Relaxed structures: CaRuP

Films of CaRuP were cut with (100) or (101) faces. Each has the bulk's composition, and bare surfaces. Indices refer to the conventional cell of the ordered crystal (P4/nmm). The in-plane lattice was held at the bulk's, and all atoms relaxed.

CaRuP (P4/nmm), relaxed in PBEsol:
{"group": "P4/nmm", "origin": 2, "cell": {"a": 4.023, "c": 6.787}, "sites": [["Ca", "2c", 0.25, 0.25, 0.6664], ["P", "2c", 0.25, 0.25, 0.1804], ["Ru", "2a", 0.25, 0.75, 0]]}

The (100) surface of CaRuP (P4/nmm), 12.1 Å film, relaxed in r2SCAN:
18
Lattice="4.062 0 0 0 6.7472 0 0 0 23.0599" pbc="T T F"
Ca 2.031 1.883 5.943
P 2.031 5.694 6.397
Ru 0 0.018 6.606
Ca 0 4.473 8.27
Ru 2.031 0.079 8.53
P 0 1.267 8.531
Ca 2.031 2.268 10.508
P 2.031 5.539 10.499
Ru 0 6.729 10.528
Ru 2.031 0.019 12.532
P 0 1.208 12.561
Ca 0 4.479 12.552
P 2.031 5.48 14.529
Ru 0 6.668 14.53
Ca 2.031 2.274 14.79
Ru 2.031 6.729 16.454
P 0 1.053 16.662
Ca 0 4.865 17.117

The (100) surface of CaRuP (P4/nmm), 12.1 Å film, relaxed in PBEsol:
18
Lattice="4.0231 0 0 0 6.7877 0 0 0 23.0599" pbc="T T F"
Ca 2.012 1.956 6.119
P 2.012 5.69 6.476
Ru 0 0 6.632
Ca 0 4.489 8.349
P 0 1.272 8.545
Ru 2.012 0.063 8.555
Ca 2.012 2.281 10.532
P 2.012 5.571 10.514
Ru 0 6.775 10.531
Ru 2.012 0.013 12.529
P 0 1.217 12.546
Ca 0 4.506 12.528
P 2.012 5.516 14.515
Ru 0 6.725 14.505
Ca 2.012 2.299 14.711
Ru 2.012 0 16.428
P 0 1.098 16.584
Ca 0 4.831 16.941

The (101) surface of CaRuP (P4/nmm), 10.4 Å film, relaxed in r2SCAN:
18
Lattice="7.8755 0 0 0 4.062 0 0 0 22.9003" pbc="T T F"
Ca 1.864 0 7.038
P 6.994 0 7.137
Ca 4.944 2.031 7.546
Ru 7.759 2.031 7.991
Ru 6.38 0 9.371
P 4.106 0 9.845
P 7.103 2.031 10.2
Ca 1.929 2.031 10.369
Ru 4.919 2.031 10.734
Ru 3.647 0 12.167
Ca 6.636 0 12.532
P 1.462 0 12.7
P 4.459 2.031 13.055
Ru 2.186 2.031 13.53
Ru 0.806 0 14.909
Ca 3.621 0 15.354
P 1.572 2.031 15.764
Ca 6.701 2.031 15.862

The (101) surface of CaRuP (P4/nmm), 10.4 Å film, relaxed in PBEsol:
18
Lattice="7.8904 0 0 0 4.0231 0 0 0 22.9003" pbc="T T F"
Ca 1.901 0 7.193
P 7.043 0 7.165
Ca 4.991 2.012 7.584
Ru 7.811 2.012 8.044
Ru 6.402 0 9.39
P 4.12 0 9.842
P 7.132 2.012 10.246
Ca 1.94 2.012 10.393
Ru 4.934 2.012 10.74
Ru 3.648 0 12.16
Ca 6.642 0 12.508
P 1.45 0 12.654
P 4.462 2.012 13.059
Ru 2.179 2.012 13.51
Ru 0.771 0 14.856
Ca 3.591 0 15.316
P 1.538 2.012 15.735
Ca 6.681 2.012 15.707
